Relaxed structures from a DFT study of Ba on Si's site in Si (Fd-3m)

They can include metastable forms and reference structures, such as a clean host or a free molecule. Learned potentials proposed many of the starting structures, and made any amorphous part.

A periodic cell (BaSi127, charge +2), relaxed in r2SCAN:
128
Lattice="10.8887 -10.8887 0 10.8887 0 10.8887 0 -10.8887 10.8887" pbc="T T T"
Ba 11.548 -10.23 1.821
Si 7.471 -6.112 2.086
Si 4.778 -3.418 2.086
Si 9.588 -8.234 2.543
Si 2.656 -1.301 2.543
Si 6.105 -7.49 3.432
Si 3.4 -4.784 3.432
Si 11.594 -13.054 3.522
Si 8.723 -10.183 3.521
Si 10.225 -11.552 4.788
Si 12.908 -8.871 4.778
Si 4.762 -6.127 4.791
Si 7.489 -3.401 4.789
Si 7.41 -8.81 4.878
Si 10.17 -6.056 4.87
Si 2.079 -3.479 4.878
Si 4.833 -0.719 4.87
Si 8.841 -12.937 6.119
Si 3.39 -7.499 6.135
Si 11.547 -15.695 6.181
Si 14.305 -12.944 6.199
Si 6.083 -10.231 6.18
Si 11.568 -10.21 6.169
Si 8.833 -7.472 6.199
Si 6.126 -4.763 6.154
Si 10.205 -14.283 7.494
Si 7.495 -11.573 7.494
Si 12.931 -11.572 7.52
Si 4.745 -8.844 7.508
Si 10.205 -8.847 7.52
Si 15.638 -8.846 7.491
Si 2.046 -6.145 7.508
Si 7.468 -6.107 7.544
Si 12.931 -6.14 7.49
Si 4.782 -3.421 7.544
Si 10.203 -3.387 7.504
Si 7.501 -0.686 7.503
Si 11.532 -18.391 8.816
Si 8.828 -15.644 8.839
Si 6.134 -12.95 8.84
Si 3.388 -10.245 8.816
Si 14.286 -15.677 8.883
Si 11.562 -12.934 8.868
Si 17.036 -12.922 8.883
Si 8.845 -10.216 8.868
Si 14.291 -10.203 8.868
Si 6.102 -7.492 8.882
Si 11.574 -7.486 8.868
Si 8.856 -4.741 8.883
Si 10.278 -0.611 10.038
Si 1.938 -8.951 10.074
Si 10.223 -16.985 10.179
Si 7.48 -14.298 10.222
Si 12.928 -14.295 10.218
Si 4.794 -11.554 10.179
Si 10.205 -11.573 10.224
Si 15.654 -11.566 10.22
Si 18.34 -8.86 10.178
Si 7.483 -8.85 10.218
Si 12.932 -8.846 10.225
Si 10.211 -6.123 10.22
Si 15.656 -6.122 10.22
Si 7.522 -3.367 10.246
Si 12.919 -3.437 10.178
Si 4.729 -6.161 10.25
Si 14.188 -18.479 11.538
Si 8.773 -18.302 11.468
Si 3.477 -13.005 11.468
Si 19.834 -12.832 11.544
Si 6.123 -15.655 11.593
Si 17.013 -15.653 11.576
Si 11.557 -15.648 11.575
Si 8.842 -12.937 11.579
Si 14.29 -12.93 11.573
Si 6.131 -10.221 11.576
Si 11.568 -10.21 11.578
Si 17.008 -10.197 11.577
Si 8.848 -7.488 11.573
Si 14.296 -7.482 11.579
Si 11.581 -4.769 11.576
Si 12.906 -17.035 12.906
Si 10.204 -14.289 12.936
Si 15.653 -14.292 12.924
Si 7.489 -11.574 12.936
Si 12.931 -11.57 12.929
Si 18.393 -11.544 12.913
Si 4.744 -8.871 12.907
Si 10.208 -8.847 12.929
Si 15.65 -8.843 12.937
Si 7.486 -6.125 12.924
Si 12.934 -6.127 12.937
Si 10.234 -3.383 12.913
Si 16.994 -18.382 14.272
Si 14.285 -15.673 14.272
Si 8.85 -15.634 14.318
Si 19.741 -15.634 14.275
Si 6.145 -12.928 14.318
Si 11.569 -12.93 14.289
Si 17.031 -12.926 14.276
Si 8.847 -10.209 14.289
Si 14.291 -10.209 14.29
Si 11.569 -7.487 14.29
Si 14.409 -21.124 14.396
Si 11.543 -18.258 14.397
Si 15.649 -17.018 15.634
Si 12.927 -14.306 15.629
Si 18.376 -14.29 15.637
Si 10.21 -11.568 15.642
Si 15.666 -11.566 15.632
Si 7.472 -8.85 15.63
Si 12.93 -8.848 15.644
Si 10.211 -6.112 15.632
Si 14.292 -18.374 17
Si 19.714 -18.355 16.966
Si 17.011 -15.655 17.001
Si 14.312 -12.953 16.966
Si 8.86 -12.917 17.022
Si 11.569 -10.209 16.995
Si 17.05 -21.075 17.064
Si 11.592 -15.616 17.064
Si 12.957 -11.589 18.305
Si 10.189 -8.821 18.306
Si 18.372 -17.012 18.357
Si 15.654 -14.295 18.358
Si 19.744 -21.049 19.694
Si 16.999 -18.358 19.724
Si 14.309 -15.667 19.723
Si 11.619 -12.922 19.695

A periodic cell (BaSi53, charge +2), relaxed in r2SCAN:
54
Lattice="8.1665 -8.1665 0 8.1665 0 8.1665 0 -8.1665 8.1665" pbc="T T T"
Si 4.789 -3.426 2.101
Si 7.211 -5.882 2.368
Si 2.424 -1.03 2.464
Si 8.786 -10.222 3.43
Si 3.377 -4.789 3.408
Si 6.075 -7.532 3.459
Si 7.475 -8.848 4.793
Si 4.699 -6.097 4.835
Si 10.225 -6.132 4.791
Si 2.06 -3.407 4.769
Si 7.488 -3.424 4.768
Si 4.826 -0.71 4.805
Si 8.808 -12.934 6.076
Si 6.135 -10.25 6.138
Si 11.593 -10.225 6.147
Si 3.42 -7.63 6.092
Si 8.862 -7.502 6.127
Si 6.136 -4.774 6.157
Si 2.636 -5.612 6.848
Si 6.897 -1.253 6.829
Si 7.509 -11.589 7.498
Si 4.8 -8.885 7.51
Si 10.225 -8.86 7.471
Si 7.506 -6.14 7.472
Si 12.927 -6.113 7.505
Si 4.801 -3.397 7.526
Si 10.219 -3.413 7.505
Ba 8.907 -15.786 8.503
Si 6.123 -12.922 8.847
Si 8.871 -10.221 8.832
Si 6.157 -7.502 8.836
Si 11.574 -7.498 8.833
Si 8.856 -4.781 8.837
Si 11.614 -12.943 8.862
Si 3.45 -10.256 8.857
Si 14.304 -10.195 8.893
Si 10.213 -11.597 10.172
Si 7.505 -8.871 10.178
Si 12.925 -8.836 10.201
Si 4.802 -6.15 10.184
Si 10.222 -6.134 10.178
Si 7.513 -3.41 10.181
Si 14.297 -12.921 11.541
Si 11.589 -10.253 11.533
Si 8.862 -7.502 11.518
Si 11.63 -15.596 11.612
Si 8.911 -12.936 11.586
Si 6.171 -10.203 11.578
Si 10.211 -8.884 12.845
Si 7.509 -6.125 12.846
Si 12.945 -11.58 12.916
Si 8.913 -10.247 14.242
Si 14.297 -15.551 14.256
Si 11.591 -12.917 14.3

A periodic cell (BaSi127, charge +2), relaxed in r2SCAN:
128
Lattice="10.8887 -10.8887 0 10.8887 0 10.8887 0 -10.8887 10.8887" pbc="T T T"
Si 10.212 -8.846 2.047
Si 7.483 -6.127 2.056
Si 4.814 -3.454 2.073
Si 2.503 -1.153 2.59
Si 8.85 -10.17 3.4
Si 6.116 -7.484 3.408
Si 3.388 -4.77 3.41
Si 11.486 -12.975 3.48
Si 10.171 -11.537 4.793
Si 7.483 -8.837 4.762
Si 12.893 -8.811 4.793
Si 4.759 -6.119 4.764
Si 10.192 -6.117 4.77
Si 2.039 -3.425 4.796
Si 7.477 -3.399 4.764
Si 4.776 -0.684 4.793
Si 11.549 -15.657 6.143
Si 8.834 -12.931 6.146
Si 14.276 -12.922 6.141
Si 6.153 -10.214 6.105
Si 11.56 -10.202 6.144
Si 3.391 -7.48 6.115
Si 8.84 -7.482 6.13
Si 6.113 -4.754 6.13
Si 4.824 -8.804 7.426
Si 10.168 -3.443 7.442
Si 10.2 -14.288 7.498
Si 7.48 -11.561 7.499
Si 12.918 -11.563 7.499
Si 10.198 -8.837 7.494
Si 15.639 -8.839 7.498
Si 2.046 -6.117 7.485
Si 7.479 -6.118 7.48
Si 12.917 -6.114 7.501
Si 4.752 -3.398 7.493
Si 7.458 -0.69 7.474
Si 11.462 -18.323 8.812
Si 3.474 -10.182 8.755
Si 8.822 -15.633 8.856
Si 14.282 -15.646 8.864
Si 6.103 -12.918 8.853
Si 11.561 -12.928 8.855
Si 17.001 -12.929 8.862
Si 8.848 -10.205 8.856
Si 14.283 -10.206 8.855
Si 6.134 -7.473 8.861
Si 11.565 -7.486 8.856
Si 8.835 -4.772 8.86
Si 2.49 -8.306 9.703
Si 9.69 -1.129 9.722
Si 10.162 -16.987 10.242
Si 7.467 -14.272 10.218
Si 12.921 -14.283 10.216
Si 10.205 -11.565 10.214
Si 15.639 -11.566 10.215
Si 4.761 -11.535 10.226
Si 7.494 -8.837 10.208
Si 12.923 -8.846 10.213
Si 18.348 -8.813 10.243
Si 4.789 -6.094 10.217
Si 10.199 -6.131 10.208
Si 15.639 -6.116 10.218
Si 7.455 -3.429 10.213
Si 12.906 -3.403 10.231
Ba 1.148 -10.644 11.155
Si 8.848 -18.38 11.615
Si 14.32 -18.312 11.626
Si 6.144 -15.674 11.57
Si 11.561 -15.642 11.574
Si 17.005 -15.646 11.607
Si 3.473 -12.994 11.581
Si 19.674 -12.963 11.63
Si 8.843 -12.925 11.573
Si 14.284 -12.928 11.577
Si 6.141 -10.195 11.577
Si 11.564 -10.206 11.573
Si 16.996 -10.206 11.573
Si 8.842 -7.48 11.582
Si 14.283 -7.486 11.572
Si 11.558 -4.782 11.578
Si 10.197 -14.288 12.933
Si 15.639 -14.282 12.944
Si 7.49 -11.565 12.933
Si 12.922 -11.565 12.93
Si 4.786 -8.841 12.93
Si 10.204 -8.844 12.929
Si 15.644 -8.838 12.933
Si 7.481 -6.123 12.941
Si 12.925 -6.132 12.934
Si 10.199 -3.432 12.931
Si 12.897 -16.995 12.96
Si 18.353 -11.536 12.956
Si 11.525 -18.373 14.296
Si 17.003 -18.357 14.314
Si 19.717 -15.65 14.316
Si 8.839 -15.647 14.296
Si 14.279 -15.639 14.308
Si 6.128 -12.917 14.298
Si 11.561 -12.927 14.287
Si 17.001 -12.924 14.304
Si 8.838 -10.194 14.292
Si 14.286 -10.206 14.286
Si 11.554 -7.48 14.294
Si 14.324 -21.021 14.363
Si 10.194 -11.569 15.635
Si 12.928 -8.836 15.634
Si 15.634 -17 15.666
Si 12.915 -14.276 15.659
Si 18.361 -14.279 15.666
Si 15.646 -11.554 15.654
Si 7.472 -8.844 15.652
Si 10.202 -6.12 15.657
Si 17.003 -21.077 17.026
Si 14.283 -18.359 17.035
Si 19.707 -18.356 17.006
Si 11.568 -15.668 17.001
Si 17.002 -15.643 17.026
Si 8.836 -12.918 17.005
Si 14.291 -12.924 17.016
Si 11.56 -10.202 16.978
Si 12.915 -11.542 18.349
Si 10.195 -8.846 18.319
Si 18.36 -17.003 18.386
Si 15.638 -14.281 18.384
Si 19.674 -21.012 19.697
Si 16.995 -18.361 19.742
Si 14.283 -15.639 19.747
Si 11.573 -12.985 19.661

A periodic cell (BaSi53, charge +2), relaxed in r2SCAN:
54
Lattice="8.1665 -8.1665 0 8.1665 0 8.1665 0 -8.1665 8.1665" pbc="T T T"
Si 4.76 -3.367 2.097
Si 2.131 -0.879 2.248
Si 7.231 -5.7 2.547
Si 6.216 -7.581 3.43
Si 3.449 -4.82 3.408
Si 8.882 -10.322 3.505
Si 4.883 -6.134 4.716
Si 4.665 -0.667 4.711
Si 7.558 -8.903 4.825
Si 10.223 -6.094 4.822
Si 2.149 -3.567 4.917
Si 7.431 -3.229 4.915
Si 8.638 -12.931 6.104
Si 3.454 -7.444 6.06
Si 6.097 -10.185 6.16
Si 11.59 -10.204 6.18
Si 8.866 -7.475 6.155
Si 6.136 -4.75 6.166
Si 6.981 -1.39 6.781
Si 2.465 -5.537 6.905
Si 7.445 -11.529 7.547
Si 4.745 -8.801 7.503
Si 10.225 -8.838 7.5
Si 13.002 -6.164 7.523
Si 7.504 -6.115 7.495
Si 4.788 -3.386 7.55
Si 10.308 -3.433 7.529
Ba 8.433 -15.533 8.46
Si 6.121 -7.456 8.842
Si 8.884 -4.77 8.844
Si 6.106 -12.901 8.911
Si 11.545 -12.875 8.88
Si 3.434 -10.185 8.878
Si 8.849 -10.176 8.862
Si 14.357 -10.247 8.888
Si 11.602 -7.495 8.854
Si 10.208 -11.505 10.228
Si 7.471 -8.825 10.191
Si 13.004 -8.829 10.176
Si 4.722 -6.132 10.179
Si 10.242 -6.128 10.191
Si 7.544 -3.442 10.234
Si 14.253 -12.934 11.535
Si 8.862 -7.483 11.527
Si 11.502 -15.599 11.555
Si 11.646 -10.187 11.554
Si 6.119 -10.141 11.588
Si 8.928 -12.792 11.708
Si 7.436 -6.172 12.848
Si 12.959 -11.563 12.935
Si 10.282 -8.794 12.852
Si 14.243 -15.7 14.201
Si 11.657 -12.945 14.322
Si 9.092 -10.18 14.297

A periodic cell (BaSi127, charge +2), relaxed in r2SCAN:
128
Lattice="10.8887 -10.8887 0 10.8887 0 10.8887 0 -10.8887 10.8887" pbc="T T T"
Si 7.435 -6.085 2.068
Si 4.77 -3.402 2.055
Si 2.055 -0.713 2.07
Si 9.812 -8.381 2.551
Si 11.589 -12.94 3.408
Si 6.116 -7.502 3.409
Si 3.404 -4.766 3.404
Si 8.82 -10.258 3.462
Si 10.238 -11.593 4.787
Si 12.965 -8.872 4.796
Si 7.467 -8.846 4.792
Si 4.767 -6.126 4.761
Si 10.205 -6.101 4.797
Si 2.046 -3.417 4.773
Si 7.488 -3.411 4.761
Si 4.75 -0.689 4.753
Si 11.56 -15.648 6.118
Si 8.855 -12.942 6.139
Si 14.288 -12.936 6.125
Si 6.136 -10.238 6.135
Si 11.574 -10.211 6.141
Si 3.41 -7.499 6.114
Si 8.855 -7.495 6.137
Si 6.13 -4.773 6.126
Si 7.401 -0.719 7.412
Si 10.219 -14.297 7.5
Si 7.5 -11.582 7.5
Si 12.936 -11.576 7.491
Si 10.214 -8.853 7.497
Si 15.652 -8.852 7.5
Si 4.802 -8.835 7.459
Si 2.075 -6.098 7.451
Si 7.495 -6.127 7.489
Si 12.929 -6.129 7.503
Si 4.761 -3.413 7.478
Si 10.196 -3.399 7.495
Si 11.556 -18.336 8.794
Si 3.465 -10.264 8.808
Si 8.851 -15.66 8.855
Si 14.292 -15.646 8.859
Si 6.138 -12.943 8.857
Si 11.571 -12.927 8.855
Si 16.996 -12.949 8.856
Si 8.851 -10.21 8.857
Si 14.287 -10.211 8.854
Si 6.135 -7.487 8.857
Si 11.57 -7.493 8.858
Si 8.848 -4.772 8.865
Si 9.668 -1.327 9.581
Si 2.488 -8.447 9.811
Si 10.228 -17.004 10.228
Si 7.497 -14.298 10.219
Si 12.935 -14.281 10.209
Si 4.786 -11.593 10.236
Si 10.211 -11.571 10.215
Si 15.641 -11.58 10.204
Si 12.929 -8.854 10.215
Si 18.381 -8.883 10.223
Si 7.494 -8.849 10.215
Si 4.789 -6.099 10.207
Si 10.211 -6.135 10.214
Si 15.666 -6.148 10.215
Si 7.446 -3.442 10.221
Si 12.974 -3.43 10.238
Ba 10.976 -20.852 11.133
Si 8.789 -18.316 11.573
Si 14.351 -18.33 11.638
Si 17.009 -15.668 11.611
Si 6.105 -15.638 11.563
Si 11.576 -15.631 11.579
Si 19.695 -12.999 11.604
Si 3.407 -12.928 11.602
Si 8.85 -12.93 11.576
Si 14.293 -12.933 11.582
Si 6.139 -10.21 11.574
Si 11.569 -10.212 11.576
Si 16.993 -10.221 11.571
Si 8.851 -7.491 11.578
Si 14.29 -7.494 11.572
Si 11.574 -4.776 11.569
Si 12.944 -16.968 12.937
Si 10.207 -14.287 12.938
Si 15.653 -14.289 12.942
Si 7.49 -11.576 12.936
Si 12.929 -11.574 12.932
Si 18.363 -11.564 12.92
Si 10.212 -8.852 12.934
Si 15.646 -8.852 12.931
Si 7.495 -6.138 12.944
Si 12.937 -6.128 12.931
Si 10.232 -3.42 12.943
Si 4.786 -8.874 12.954
Si 14.279 -21.123 14.282
Si 17.022 -18.381 14.308
Si 8.853 -15.654 14.295
Si 19.742 -15.66 14.301
Si 14.31 -15.644 14.326
Si 6.127 -12.932 14.297
Si 11.576 -12.937 14.297
Si 17.031 -12.943 14.303
Si 8.848 -10.211 14.291
Si 14.298 -10.223 14.291
Si 11.575 -7.49 14.288
Si 11.663 -18.312 14.374
Si 10.204 -11.581 15.64
Si 15.665 -11.575 15.647
Si 12.94 -8.851 15.636
Si 15.664 -17.023 15.669
Si 12.927 -14.292 15.665
Si 18.39 -14.301 15.663
Si 7.488 -8.862 15.658
Si 10.215 -6.139 15.652
Si 16.964 -21.09 16.984
Si 14.3 -18.369 17.038
Si 19.731 -18.379 17.017
Si 11.576 -15.651 17.035
Si 17.022 -15.656 17.026
Si 8.844 -12.934 17.004
Si 14.317 -12.946 17.007
Si 11.574 -10.216 16.981
Si 12.95 -11.561 18.324
Si 10.217 -8.875 18.35
Si 18.385 -17.02 18.383
Si 15.663 -14.3 18.388
Si 19.645 -21.13 19.62
Si 17.035 -18.388 19.742
Si 14.312 -15.674 19.743
Si 11.685 -12.979 19.694

A periodic cell (BaSi53, charge -1, atomic moments summing to 0.4 μB), relaxed in r2SCAN:
54
Lattice="8.1665 -8.1665 0 8.1665 0 8.1665 0 -8.1665 8.1665" pbc="T T T"
Ba 7.855 -7.703 0.879
Si 2.217 -0.72 1.961
Si 4.892 -3.438 2.076
Si 6.823 -5.438 2.683
Si 8.926 -10.173 3.314
Si 3.435 -4.755 3.399
Si 6.013 -7.507 3.5
Si 7.543 -8.841 4.696
Si 10.257 -6.177 4.713
Si 2.047 -3.377 4.707
Si 4.711 -6.121 4.84
Si 7.578 -3.386 4.833
Si 4.805 -0.688 4.751
Si 8.939 -12.945 6.092
Si 6.177 -10.207 6.071
Si 11.59 -10.218 6.098
Si 8.878 -7.493 6.102
Si 6.159 -4.77 6.136
Si 3.38 -7.483 6.188
Si 6.786 -1.426 6.713
Si 7.558 -11.57 7.412
Si 12.935 -6.143 7.449
Si 4.812 -8.866 7.453
Si 10.223 -8.872 7.454
Si 1.935 -6.237 7.508
Si 7.518 -6.145 7.469
Si 4.691 -3.5 7.461
Si 10.315 -3.418 7.507
Si 6.141 -12.914 8.737
Si 11.508 -13.036 8.794
Si 14.174 -10.34 8.823
Si 8.866 -10.225 8.84
Si 6.155 -7.506 8.838
Si 11.566 -7.491 8.828
Si 8.888 -4.768 8.821
Si 3.539 -10.257 8.866
Si 10.218 -11.617 10.167
Si 7.514 -8.862 10.201
Si 12.9 -8.872 10.194
Si 4.775 -6.141 10.172
Si 10.233 -6.122 10.206
Si 7.517 -3.39 10.16
Si 11.609 -15.692 11.542
Si 14.324 -12.935 11.517
Si 8.909 -12.955 11.592
Si 6.21 -10.221 11.628
Si 11.556 -10.244 11.566
Si 8.876 -7.501 11.568
Si 12.97 -11.583 12.89
Si 10.242 -8.851 12.937
Si 7.526 -6.099 12.895
Si 14.291 -15.615 14.222
Si 11.599 -12.944 14.247
Si 8.96 -10.212 14.36

A periodic cell (BaSi53, charge +1, atomic moments summing to 0.4 μB), relaxed in r2SCAN:
54
Lattice="8.1665 -8.1665 0 8.1665 0 8.1665 0 -8.1665 8.1665" pbc="T T T"
Ba 8.312 -7.998 1.109
Si 4.82 -3.355 2.063
Si 2.554 -1.109 2.435
Si 7.056 -5.603 2.456
Si 3.432 -4.733 3.39
Si 8.858 -10.272 3.453
Si 6.056 -7.471 3.46
Si 7.524 -8.808 4.729
Si 10.219 -6.108 4.749
Si 4.74 -6.088 4.796
Si 2.071 -3.425 4.794
Si 7.512 -3.328 4.808
Si 4.81 -0.641 4.791
Si 8.905 -12.948 6.147
Si 6.159 -10.177 6.092
Si 11.588 -10.185 6.118
Si 8.87 -7.461 6.112
Si 3.386 -7.427 6.149
Si 6.144 -4.737 6.123
Si 6.918 -1.275 6.838
Si 7.547 -11.522 7.436
Si 4.812 -8.788 7.435
Si 10.226 -8.826 7.462
Si 1.95 -6.214 7.512
Si 7.506 -6.105 7.461
Si 12.943 -6.097 7.485
Si 4.687 -3.472 7.467
Si 10.252 -3.407 7.486
Si 11.496 -12.999 8.805
Si 6.144 -12.855 8.764
Si 14.188 -10.315 8.827
Si 3.49 -10.199 8.763
Si 8.87 -10.177 8.836
Si 6.154 -7.461 8.835
Si 11.577 -7.46 8.829
Si 8.874 -4.757 8.829
Si 10.231 -11.551 10.165
Si 7.519 -8.811 10.185
Si 12.932 -8.827 10.174
Si 4.778 -6.098 10.162
Si 10.239 -6.095 10.196
Si 7.505 -3.404 10.175
Si 11.622 -15.584 11.581
Si 8.909 -12.863 11.593
Si 14.303 -12.918 11.552
Si 11.588 -10.197 11.551
Si 6.178 -10.142 11.587
Si 8.875 -7.458 11.551
Si 12.961 -11.542 12.904
Si 10.265 -8.793 12.895
Si 7.537 -6.076 12.899
Si 14.328 -15.558 14.274
Si 11.604 -12.91 14.263
Si 8.974 -10.172 14.284

A periodic cell (BaSi127, charge +1, atomic moments summing to 0.4 μB), relaxed in r2SCAN:
128
Lattice="10.8887 -10.8887 0 10.8887 0 10.8887 0 -10.8887 10.8887" pbc="T T T"
Ba 11.414 -10.353 1.669
Si 7.488 -6.14 2.06
Si 4.764 -3.415 2.056
Si 9.568 -8.234 2.52
Si 2.64 -1.305 2.511
Si 6.112 -7.497 3.418
Si 3.395 -4.778 3.415
Si 11.578 -13.054 3.505
Si 8.718 -10.194 3.507
Si 12.892 -8.882 4.741
Si 10.214 -11.561 4.768
Si 4.759 -6.13 4.766
Si 10.188 -6.086 4.826
Si 7.479 -3.409 4.761
Si 4.797 -0.7 4.818
Si 7.403 -8.834 4.862
Si 2.055 -3.482 4.854
Si 8.837 -12.94 6.113
Si 11.559 -10.216 6.147
Si 3.398 -7.493 6.127
Si 6.121 -4.768 6.129
Si 11.551 -15.698 6.172
Si 14.295 -12.943 6.158
Si 6.078 -10.229 6.18
Si 8.832 -7.481 6.162
Si 10.201 -14.29 7.481
Si 7.486 -11.58 7.487
Si 12.925 -11.579 7.498
Si 10.196 -8.851 7.5
Si 15.627 -8.852 7.47
Si 4.74 -8.849 7.503
Si 2.042 -6.147 7.497
Si 7.47 -6.119 7.51
Si 12.926 -6.15 7.475
Si 4.768 -3.417 7.507
Si 10.196 -3.405 7.481
Si 7.48 -0.694 7.475
Si 11.6 -18.404 8.845
Si 8.832 -15.65 8.833
Si 6.128 -12.951 8.84
Si 14.288 -15.67 8.858
Si 11.558 -12.937 8.854
Si 17.018 -12.931 8.859
Si 3.373 -10.179 8.853
Si 8.839 -10.221 8.856
Si 14.282 -10.208 8.85
Si 6.105 -7.489 8.861
Si 11.568 -7.495 8.853
Si 8.845 -4.758 8.861
Si 10.081 -0.808 9.995
Si 10.24 -16.995 10.153
Si 7.477 -14.308 10.215
Si 12.927 -14.298 10.203
Si 10.201 -11.578 10.214
Si 15.641 -11.577 10.203
Si 4.782 -11.542 10.158
Si 1.961 -8.923 10.204
Si 7.478 -8.85 10.205
Si 12.924 -8.854 10.214
Si 18.328 -8.87 10.165
Si 4.749 -6.137 10.231
Si 10.2 -6.135 10.206
Si 15.653 -6.131 10.21
Si 12.912 -3.45 10.169
Si 7.475 -3.412 10.223
Si 8.784 -18.317 11.429
Si 3.469 -13.003 11.439
Si 14.237 -18.426 11.506
Si 6.122 -15.667 11.589
Si 17.001 -15.662 11.574
Si 11.557 -15.65 11.564
Si 8.837 -12.942 11.57
Si 14.281 -12.935 11.568
Si 19.738 -12.927 11.564
Si 6.127 -10.221 11.566
Si 11.562 -10.216 11.574
Si 16.991 -10.206 11.564
Si 8.841 -7.496 11.57
Si 14.289 -7.49 11.568
Si 11.572 -4.786 11.566
Si 12.928 -17.025 12.889
Si 10.201 -14.295 12.928
Si 15.644 -14.294 12.924
Si 7.483 -11.579 12.928
Si 12.925 -11.576 12.93
Si 18.361 -11.556 12.915
Si 10.202 -8.854 12.929
Si 4.749 -8.848 12.887
Si 15.642 -8.847 12.934
Si 7.48 -6.131 12.923
Si 12.931 -6.136 12.933
Si 10.219 -3.415 12.915
Si 14.368 -21.11 14.331
Si 16.998 -18.389 14.277
Si 11.553 -18.291 14.336
Si 8.849 -15.652 14.301
Si 14.276 -15.665 14.279
Si 19.733 -15.657 14.288
Si 6.125 -12.931 14.299
Si 11.563 -12.939 14.29
Si 17.009 -12.931 14.288
Si 8.84 -10.216 14.289
Si 14.285 -10.214 14.291
Si 11.565 -7.494 14.291
Si 15.643 -17.022 15.63
Si 12.923 -14.301 15.645
Si 18.368 -14.297 15.637
Si 10.206 -11.573 15.643
Si 15.651 -11.57 15.648
Si 7.475 -8.855 15.641
Si 12.929 -8.851 15.648
Si 10.208 -6.129 15.645
Si 17.023 -21.091 17.036
Si 14.275 -18.389 16.978
Si 19.725 -18.377 16.995
Si 17.005 -15.662 17
Si 11.576 -15.64 17.042
Si 8.847 -12.932 17.005
Si 14.291 -12.941 16.998
Si 11.565 -10.213 17.003
Si 10.219 -8.828 18.348
Si 18.369 -17.018 18.358
Si 15.649 -14.299 18.36
Si 12.952 -11.557 18.35
Si 19.719 -21.068 19.68
Si 16.987 -18.37 19.709
Si 14.301 -15.682 19.715
Si 11.605 -12.946 19.684

A periodic cell (BaSi53, charge +2), relaxed in HSE06:
54
Lattice="8.1665 -8.1665 0 8.1665 0 8.1665 0 -8.1665 8.1665" pbc="T T T"
Ba 8.291 -8.01 1.1
Si 4.795 -3.377 2.057
Si 7.093 -5.603 2.49
Si 2.553 -1.064 2.47
Si 8.844 -10.258 3.443
Si 6.07 -7.488 3.45
Si 3.417 -4.751 3.388
Si 7.524 -8.81 4.748
Si 4.734 -6.105 4.783
Si 10.225 -6.102 4.799
Si 2.061 -3.434 4.78
Si 7.48 -3.341 4.788
Si 4.804 -0.677 4.773
Si 8.898 -12.957 6.148
Si 6.155 -10.18 6.106
Si 11.582 -10.208 6.113
Si 8.864 -7.467 6.132
Si 6.122 -4.747 6.115
Si 3.378 -7.434 6.151
Si 6.968 -1.22 6.87
Si 7.553 -11.525 7.438
Si 4.812 -8.78 7.438
Si 10.23 -8.839 7.457
Si 1.947 -6.219 7.504
Si 7.494 -6.1 7.456
Si 12.945 -6.115 7.497
Si 4.678 -3.484 7.476
Si 10.232 -3.4 7.498
Si 11.482 -13.014 8.815
Si 6.153 -12.858 8.777
Si 14.189 -10.313 8.818
Si 3.481 -10.183 8.775
Si 8.871 -10.176 8.835
Si 6.159 -7.46 8.836
Si 11.567 -7.471 8.826
Si 8.864 -4.768 8.828
Si 10.25 -11.53 10.158
Si 7.519 -8.814 10.179
Si 12.934 -8.823 10.161
Si 4.801 -6.08 10.155
Si 10.232 -6.103 10.187
Si 7.51 -3.402 10.162
Si 8.871 -7.463 11.54
Si 11.637 -15.541 11.588
Si 14.31 -12.903 11.555
Si 8.95 -12.85 11.596
Si 6.168 -10.157 11.554
Si 11.601 -10.192 11.555
Si 12.966 -11.538 12.911
Si 10.268 -8.784 12.877
Si 7.547 -6.073 12.881
Si 14.329 -15.551 14.249
Si 11.619 -12.893 14.292
Si 8.976 -10.169 14.26

A periodic cell (BaSi53, charge +1, net moment 1 μB), relaxed in HSE06:
54
Lattice="8.1665 -8.1665 0 8.1665 0 8.1665 0 -8.1665 8.1665" pbc="T T T"
Ba 8.83 -7.474 1.828
Si 4.787 -3.418 2.056
Si 6.862 -5.508 2.481
Si 2.633 -1.275 2.454
Si 8.852 -10.323 3.448
Si 3.396 -4.778 3.401
Si 5.999 -7.477 3.453
Si 7.51 -8.82 4.714
Si 10.18 -6.152 4.706
Si 4.701 -6.113 4.825
Si 2.06 -3.457 4.811
Si 7.479 -3.334 4.826
Si 4.826 -0.693 4.811
Si 6.125 -10.21 6.04
Si 8.834 -12.996 6.099
Si 11.596 -10.229 6.133
Si 3.335 -7.508 6.114
Si 8.848 -7.485 6.115
Si 6.104 -4.738 6.136
Si 7.522 -11.536 7.394
Si 10.221 -8.854 7.447
Si 4.798 -8.823 7.405
Si 1.875 -6.287 7.424
Si 12.902 -6.154 7.394
Si 7.479 -6.113 7.449
Si 10.189 -3.435 7.403
Si 7.647 -0.519 7.417
Si 4.766 -3.4 7.529
Si 11.475 -13.025 8.721
Si 6.095 -12.894 8.672
Si 3.461 -10.264 8.692
Si 14.388 -10.112 8.726
Si 8.844 -10.202 8.808
Si 6.134 -7.494 8.81
Si 11.566 -7.476 8.809
Si 8.858 -4.769 8.811
Si 10.205 -11.598 10.113
Si 12.958 -8.841 10.116
Si 4.738 -6.128 10.111
Si 7.492 -3.374 10.115
Si 7.488 -8.849 10.168
Si 10.215 -6.12 10.17
Si 14.283 -12.922 11.469
Si 11.578 -10.218 11.471
Si 8.851 -7.486 11.523
Si 11.687 -15.663 11.607
Si 8.833 -12.807 11.614
Si 6.146 -10.194 11.568
Si 12.932 -11.57 12.833
Si 10.232 -8.863 12.838
Si 7.472 -6.104 12.833
Si 11.568 -12.933 14.202
Si 14.362 -15.631 14.264
Si 8.878 -10.138 14.277
